Monoclinic TaNbSe3 from first principles

The starting structure is that of Nb2Se3 (P2_1/m), with half of the Nb replaced by Ta in one ordered arrangement.

Method
PBE: plane-wave DFT (GPAW), gave the structure
PET-OMAD-S: machine-learned potential, relaxed for itself

Computing times, on virtual CPUs of a shared server
Method | k-points | One run
PBE (GPAW) | 5×9×4 | 3.5 min on 2 CPUs
rSCAN (VASP) | 5×9×4 | not given
PET-OMAD-S | n/a | under 1 s on 1 CPU
One run is the wall time to compute the 10-atom cell from scratch, at fixed geometry with those k-points, plus any analysis of its bands, orbitals and charges, which differs between methods.

The density of states is a broadened average over interpolated bands, and can be 20% or more from the value at the Fermi level itself.

Structure
{"space_group": "P21/m (No. 11)", "abc_angstrom": [6.65, 3.434, 9.263], "angles": [90, 104.16, 90], "sites": [["Se", "2e", 0.2708, 0.25, 0.4862], ["Se", "2e", 0.0295, 0.25, 0.841], ["Se", "2e", 0.48, 0.25, 0.2047], ["Nb", "2e", 0.3216, 0.75, 0.0022], ["Ta", "2e", 0.886, 0.25, 0.364]]}

Properties
Method | Formation energy (eV/atom) | Volume per atom (Å³) | Bulk modulus (GPa) | Density of states at E_F (states/eV per atom)
PBE | −0.814 | 20.51 | n/a | 0.45
PET-OMAD-S | −0.856 | 19.56 | 85 | n/a

It has no band gap in PBE, and the states at the Fermi level are mainly Ta d and Nb d.

Stability
At 0 K, PET-OMAD-S finds a vibration that is very soft or unstable.